Relaxed structures: KLaTi2O6

Shear strain was applied to KLaTi2O6 between [100] and [001]. The strain is the decrease of the right angle between them, in hundredths of a radian. Only the atoms relaxed in the strained cells.

KLaTi2O6 (P4/mmm), +1.2% shear strain between [100] and [001], relaxed in PBEsol (VASP):
{"group": "P2/m", "cell": {"a": 3.887, "b": 3.886, "c": 7.805, "beta": 90.69}, "sites": [["K", "1e", 0.5, 0.5, 0], ["La", "1h", 0.5, 0.5, 0.5], ["O", "1a", 0, 0, 0], ["O", "1c", 0, 0, 0.5], ["O", "2m", 0.4972, 0, 0.2714], ["O", "2n", 0.0032, 0.5, 0.7286], ["Ti", "2m", 0.0001, 0, 0.2439]]}

KLaTi2O6 (P4/mmm), +1.2% shear strain between [100] and [001], relaxed in LDA (CP2K):
{"group": "P2/m", "cell": {"a": 3.851, "b": 3.851, "c": 7.746, "beta": 90.69}, "sites": [["K", "1e", 0.5, 0.5, 0], ["La", "1h", 0.5, 0.5, 0.5], ["O", "1a", 0, 0, 0], ["O", "1c", 0, 0, 0.5], ["O", "2m", 0.4977, 0, 0.27], ["O", "2n", 0.0027, 0.5, 0.7301], ["Ti", "2m", 0.0006, 0, 0.7572]]}

KLaTi2O6 (P4/mmm), +2.4% shear strain between [100] and [001], relaxed in PBEsol (VASP):
{"group": "P2/m", "cell": {"a": 3.887, "b": 3.886, "c": 7.805, "beta": 91.38}, "sites": [["K", "1e", 0.5, 0.5, 0], ["La", "1h", 0.5, 0.5, 0.5], ["O", "1a", 0, 0, 0], ["O", "1c", 0, 0, 0.5], ["O", "2m", 0.4947, 0, 0.2715], ["O", "2n", 0.0061, 0.5, 0.7287], ["Ti", "2m", 0, 0, 0.2438]]}

KLaTi2O6 (P4/mmm), +2.4% shear strain between [100] and [001], relaxed in LDA (CP2K):
{"group": "P2/m", "cell": {"a": 3.851, "b": 3.851, "c": 7.747, "beta": 91.38}, "sites": [["K", "1e", 0.5, 0.5, 0], ["La", "1h", 0.5, 0.5, 0.5], ["O", "1a", 0, 0, 0], ["O", "1c", 0, 0, 0.5], ["O", "2m", 0.495, 0, 0.2701], ["O", "2n", 0.0063, 0.5, 0.7301], ["Ti", "2m", 0.0013, 0, 0.7572]]}

KLaTi2O6 (P4/mmm), +3.6% shear strain between [100] and [001], relaxed in PBEsol (VASP):
{"group": "P2/m", "cell": {"a": 3.887, "b": 3.886, "c": 7.806, "beta": 92.06}, "sites": [["K", "1e", 0.5, 0.5, 0], ["La", "1h", 0.5, 0.5, 0.5], ["O", "1a", 0, 0, 0], ["O", "1c", 0, 0, 0.5], ["O", "2m", 0.4921, 0, 0.2718], ["O", "2n", 0.0091, 0.5, 0.7287], ["Ti", "2m", 0.0001, 0, 0.7562]]}

KLaTi2O6 (P4/mmm), +3.6% shear strain between [100] and [001], relaxed in LDA (CP2K):
{"group": "P2/m", "cell": {"a": 3.851, "b": 3.851, "c": 7.748, "beta": 92.06}, "sites": [["K", "1e", 0.5, 0.5, 0], ["La", "1h", 0.5, 0.5, 0.5], ["O", "1a", 0, 0, 0], ["O", "1c", 0, 0, 0.5], ["O", "2m", 0.492, 0, 0.2703], ["O", "2n", 0.0103, 0.5, 0.7301], ["Ti", "2m", 0.002, 0, 0.7572]]}
